Computed properties of ZrTaSiGe3 (Pmm2)

ZrTaSiGe3 was derived from TaGe2 (P6222) by relaxing it anew from the MoSi2 type structure, then replacing 25% of the Ge by Si in an ordered pattern, then making a 1 + 1 superlattice of Ta and Zr (001) planes ({001} on the underlying tetragonal axes).

r2SCAN: meta-GGA DFT (our DFT code), gave the structure
HSE06: hybrid DFT (our DFT code), relaxed for itself
PBEsol: plane-wave DFT (our DFT code), relaxed for itself
PET-MAD-S 1.6: machine-learned potential, relaxed for itself

Computing times, on virtual CPUs of a shared AMD EPYC server
Method | k-points | One run
r2SCAN (our DFT code) | 7×7×4 | 2.8 min on 1 CPU
r2SCAN (GPAW) | 7×7×4 | not given
PBEsol (our DFT code) | 7×7×4 | 2 min on 1 CPU
SCAN (GPAW) | 7×7×4 | not given
HISS (our DFT code) | 7×7×4 | 1.9 min on 8 CPUs
HSE06 (our DFT code) | 7×7×4 | 1.8 min on 8 CPUs
PET-MAD-S 1.6 | n/a | under 1 s on 1 CPU
One run is the wall time to compute the 12-atom cell from scratch, at fixed geometry with those k-points, plus any analysis of its bands, orbitals and charges, which differs between methods.

HSE06 tends to make a metal's bands too wide and its moments too large, so a GGA is often nearer to measurement. The density of states is a broadened average over interpolated bands, and can be 20% or more from the value at the Fermi level itself.

Orthorhombic, Pmm2 (No. 25), with a = 4.759 Å, b = 4.761 Å, c = 8.858 Å
Si 1c (1/2, 0, 0.808), 1d (1/2, 1/2, 0.349)
Ge 1b (0, 1/2, 0.812), 1a (0, 0, 0.344), 1a (0, 0, 0.658), 1b (0, 1/2, 0.189), 1d (1/2, 1/2, 0.656), 1c (1/2, 0, 0.189)
Zr 1a (0, 0, 0.997), 1d (1/2, 1/2, 0.999)
Ta 1b (0, 1/2, 0.498), 1c (1/2, 0, 0.500)

At 0 K, PBEsol finds no imaginary vibration at the zone centre.

Property | r2SCAN | HSE06 | PBEsol | PET-MAD-S 1.6
Formation energy (eV/atom) | −0.245 | −0.307 | −0.375 | −0.237
Volume per atom (Å³) | 16.72 | 16.62 | 16.42 | 16.67
Bulk modulus (GPa) | n/a | n/a | 142 | 125
Density of states within 0.4 eV of E_F (states/eV per atom) | 0.46 | 0.35 | 0.54 | n/a

It has no band gap in r2SCAN. It has none in HISS or HSE06 either.